Relaxed structures: PbGeO2

In a sheet of PbGeO2, every Pb atom was replaced by Sr, Sn or Ba. Each began in the structure of PbGeO2, and the atoms and the in-plane lattice relaxed within its symmetry.

A sheet of PbGeO2, relaxed in PBE (Quantum ESPRESSO):
8
Lattice="5.0963 0.0501 0 -0.189 5.2585 0 0 0 15.7043" pbc="T T F"
Pb 3.838 0.058 6.492
Ge 1.182 2.434 6.71
O 4.448 2.207 7.104
O 1.753 0.672 7.307
O 1.658 3.301 8.397
O 4.354 4.836 8.601
Ge 1.088 5.064 8.994
Pb 3.744 2.687 9.213

A sheet of SrGeO2, relaxed in PBE (Quantum ESPRESSO):
8
Lattice="5.0203 -0.0441 0 -0.2764 4.8695 0 0 0 15.7875" pbc="T T F"
Sr 3.616 4.621 6.584
Ge 1.174 2.321 6.735
O 4.342 2.199 6.816
O 1.557 0.5 7.187
O 1.418 2.934 8.601
O 4.203 4.634 8.971
Ge 1.035 4.755 9.052
Sr 3.754 2.186 9.203

A sheet of SnGeO2, relaxed in PBE (Quantum ESPRESSO):
8
Lattice="5.07 0.0549 0 -0.1862 5.4821 0 0 0 15.7619" pbc="T T F"
Sn 3.754 0.232 6.594
Ge 1.15 2.465 6.746
O 4.43 2.158 7.325
O 1.832 0.75 7.458
O 1.739 3.492 8.304
O 4.337 4.899 8.437
Ge 1.057 5.207 9.016
Sn 3.661 2.973 9.168

A sheet of BaGeO2, relaxed in PBE (Quantum ESPRESSO):
8
Lattice="5.2317 -0.0085 0 -0.2499 5.0559 0 0 0 15.8643" pbc="T T F"
Ba 3.775 4.807 6.48
Ge 1.206 2.395 6.79
O 4.592 2.292 6.884
O 1.641 0.599 7.282
O 1.516 3.127 8.582
O 4.467 4.82 8.98
Ge 1.081 4.923 9.075
Ba 3.9 2.279 9.384

A sheet of BaGeO2, held on the lattice of PbGeO2, relaxed in PBE (Quantum ESPRESSO):
8
Lattice="5.1018 0.0476 0 -0.1919 5.2714 0 0 0 15.7043" pbc="T T F"
Ba 3.765 5.068 6.428
Ge 1.202 2.481 6.702
O 4.464 2.43 6.813
O 1.608 0.67 7.222
O 1.513 3.306 8.482
O 4.368 5.065 8.891
Ge 1.106 5.117 9.002
Ba 3.861 2.433 9.276
